PdPb2Zn (Pmm2)

PdPb2Zn was modelled from PdCd2Zn (Pmm2; itself made from AuCd by substitution) by replacing Cd by Pb.

Quantum ESPRESSO relaxed the cell in PBEsol, with GBRV 1.5 ultrasoft PBEsol pseudopotentials, cutoffs of 50 Ry for the orbitals and 400 Ry for the density, and Gaussian smearing of 0.1 eV. A copy was also relaxed with the machine-learned potential MACE-MPA-0 and revPBE (GPAW).

Computing times, on virtual CPUs of a shared server
Method | k-points | One run
PBEsol (Quantum ESPRESSO) | 12×8×7 | 1.9 min on 6 CPUs
revPBE (GPAW) | 12×8×7 | not given
r2SCAN (VASP) | 12×8×7 | not given
MACE-MPA-0 | n/a | under 1 s on 1 CPU
One run is the wall time to compute the 4-atom cell from scratch, at fixed geometry with those k-points, plus any analysis of its bands, orbitals and charges, which differs between methods.

The cell's proportions changed by 33% as it relaxed. A machine-learned potential finds that this structure, once disturbed, distorts and gains at least 67 meV per atom. The density of states is a broadened average over interpolated bands, and can be 20% or more from the value at the Fermi level itself. The Fermi velocity is from interpolated bands, which at times puts it 10 to 20% too low.

Orthorhombic, Pmm2 (No. 25), with a = 3.477 Å, b = 4.240 Å, c = 6.116 Å
Zn 1d (1/2, 1/2, 0.120)
Pd 1c (1/2, 0, 0.889)
Pb 1b (0, 1/2, 0.709), 1a (0, 0, 0.281)

At 0 K, MACE-MPA-0 finds it unstable against strain.

Property | Method and value
Formation energy (eV/atom) | PBEsol gives −0.041, MACE-MPA-0 gives −0.054, revPBE gives −0.064
Volume per atom (Å³) | PBEsol gives 22.54, MACE-MPA-0 gives 24.10, revPBE gives 24.90
Density of states at E_F (states/eV per atom) | PBEsol gives 0.38, revPBE gives 0.41
Mean Fermi velocity (10⁵ m/s) | PBEsol gives 8.2, revPBE gives 7.8

It has no band gap in PBEsol.